Relaxed structures: BaSrPdGa

Films of BaSrPdGa with (11-20) faces were cut to different thicknesses. Each has the bulk's composition, and bare surfaces. Indices refer to the conventional cell of the ordered crystal (R3m). The in-plane lattice was held at the bulk's, and all atoms relaxed.

BaSrPdGa (R3m), relaxed in PBEsol (GPAW):
{"group": "R3m", "cell": {"a": 4.434, "c": 24.593}, "sites": [["Ba", "3a", 0, 0, 0.9998], ["Ga", "3a", 0, 0, 0.2452], ["Pd", "3a", 0, 0, 0.5778], ["Sr", "3a", 0, 0, 0.831]]}

The (11-20) surface of BaSrPdGa (R3m), 4.4 Å film, relaxed in r2SCAN (VASP):
8
Lattice="8.8682 0.0826 0 -2.3201 7.3834 0 0 0 15.2182" pbc="T T F"
Ga 4.772 5.715 6.32
Ba 7.61 3.652 6.359
Sr 3.665 2.412 6.61
Pd 6.378 0.676 6.905
Pd 5.217 4.368 8.313
Sr 2.505 6.104 8.609
Ga 5.932 2.023 8.898
Ba 6.45 7.344 8.859

The (11-20) surface of BaSrPdGa (R3m), 4.4 Å film, relaxed in PBEsol (GPAW):
8
Lattice="8.5733 0.0102 0 -2.3027 7.328 0 0 0 15.2182" pbc="T T F"
Ga 4.564 5.631 6.295
Ba 7.364 3.566 6.38
Sr 3.505 2.327 6.6
Pd 6.147 0.626 6.912
Pd 4.995 4.29 8.306
Sr 2.354 5.991 8.619
Ba 6.213 7.23 8.838
Ga 5.716 1.967 8.923

The (11-20) surface of BaSrPdGa (R3m), 6.7 Å film, relaxed in r2SCAN (VASP):
12
Lattice="8.8682 0.0826 0 -2.3201 7.3834 0 0 0 17.4365" pbc="T T F"
Ba 7.596 3.616 6.302
Ga 4.773 5.608 6.542
Sr 3.653 2.498 6.576
Pd 6.319 0.587 6.751
Ba 0.029 0.06 8.718
Ga 5.983 1.988 8.718
Pd 5.311 4.405 8.718
Sr 2.4 6.21 8.718
Pd 6.319 0.587 10.685
Sr 3.653 2.498 10.861
Ga 4.773 5.608 10.894
Ba 7.596 3.616 11.135

The (11-20) surface of BaSrPdGa (R3m), 6.7 Å film, relaxed in PBEsol (GPAW):
12
Lattice="8.5733 0.0102 0 -2.3027 7.328 0 0 0 17.4365" pbc="T T F"
Ba 7.353 3.557 6.346
Ga 4.559 5.518 6.527
Sr 3.493 2.402 6.587
Pd 6.105 0.542 6.731
Ba 0.051 0.064 8.718
Ga 5.789 1.915 8.718
Pd 5.058 4.305 8.718
Sr 2.251 6.117 8.718
Pd 6.105 0.542 10.705
Sr 3.493 2.402 10.849
Ga 4.559 5.518 10.909
Ba 7.353 3.557 11.091

The (11-20) surface of BaSrPdGa (R3m), 8.9 Å film, relaxed in r2SCAN (VASP):
16
Lattice="8.8682 0.0826 0 -2.3201 7.3834 0 0 0 19.6547" pbc="T T F"
Ba 7.527 3.569 6.262
Ga 4.78 5.66 6.376
Sr 3.686 2.465 6.633
Pd 6.342 0.628 6.769
Pd 5.209 4.395 8.534
Ba -0.001 0.006 8.65
Sr 2.471 6.181 8.682
Ga 5.967 1.925 8.835
Ga 4.807 5.617 10.82
Sr 3.631 2.489 10.973
Ba -1.161 3.697 11.005
Pd 6.369 0.703 11.12
Pd 5.182 4.32 12.886
Sr 2.526 6.157 13.022
Ga 5.94 1.968 13.278
Ba 6.367 7.26 13.393

The (11-20) surface of BaSrPdGa (R3m), 8.9 Å film, relaxed in PBEsol (GPAW):
16
Lattice="8.5733 0.0102 0 -2.3027 7.328 0 0 0 19.6547" pbc="T T F"
Ba 7.296 3.504 6.327
Ga 4.561 5.565 6.385
Sr 3.514 2.377 6.651
Pd 6.107 0.578 6.77
Pd 4.991 4.301 8.547
Ba 0.038 0.015 8.651
Sr 2.308 6.089 8.693
Ga 5.773 1.86 8.849
Ga 4.622 5.524 10.805
Sr 3.459 2.425 10.962
Ba -1.114 3.679 11.004
Pd 6.143 0.637 11.107
Pd 4.956 4.242 12.885
Sr 2.362 6.041 13.004
Ga 5.712 1.901 13.269
Ba 6.145 7.168 13.328
